Relaxed structures: Mn2IrCo2NiGa2

In Mn2IrCo2NiGa2, a fraction x of the Ni atoms was replaced by Pd. Every composition used one cell of 16 atoms with 2 of these sites, and the atoms and the lattice relaxed.

Mn2IrCo2NiGa2 (P-4m2), spin-polarized, relaxed in r2SCAN (VASP):
{"group": "P-4m2", "cell": {"a": 4.126, "c": 5.819}, "sites": [["Co", "1a", 0, 0, 0], ["Co", "1c", 0.5, 0.5, 0.5], ["Ga", "2g", 0, 0.5, 0.2408], ["Ir", "1d", 0, 0, 0.5], ["Mn", "2g", 0, 0.5, 0.7571], ["Ni", "1b", 0.5, 0.5, 0]]}

Mn4Ir2Co4NiPdGa4 (I-42m), spin-polarized, relaxed in PBEsol (Quantum ESPRESSO):
{"group": "I-42m", "cell": {"a": 5.842, "c": 11.546}, "sites": [["Co", "4c", 0, 0.5, 0], ["Co", "4e", 0, 0, 0.247], ["Ga", "8i", 0.2432, 0.2432, 0.6218], ["Ir", "4d", 0, 0.5, 0.25], ["Mn", "8i", 0.2424, 0.2424, 0.3758], ["Ni", "2b", 0, 0, 0.5], ["Pd", "2a", 0, 0, 0]]}

Mn2IrCo2PdGa2 (P-4m2), spin-polarized, relaxed in PBEsol (Quantum ESPRESSO):
{"group": "P-4m2", "cell": {"a": 4.165, "c": 5.833}, "sites": [["Co", "1a", 0, 0, 0], ["Co", "1c", 0.5, 0.5, 0.5], ["Ga", "2g", 0, 0.5, 0.2492], ["Ir", "1d", 0, 0, 0.5], ["Mn", "2g", 0, 0.5, 0.7455], ["Pd", "1b", 0.5, 0.5, 0]]}
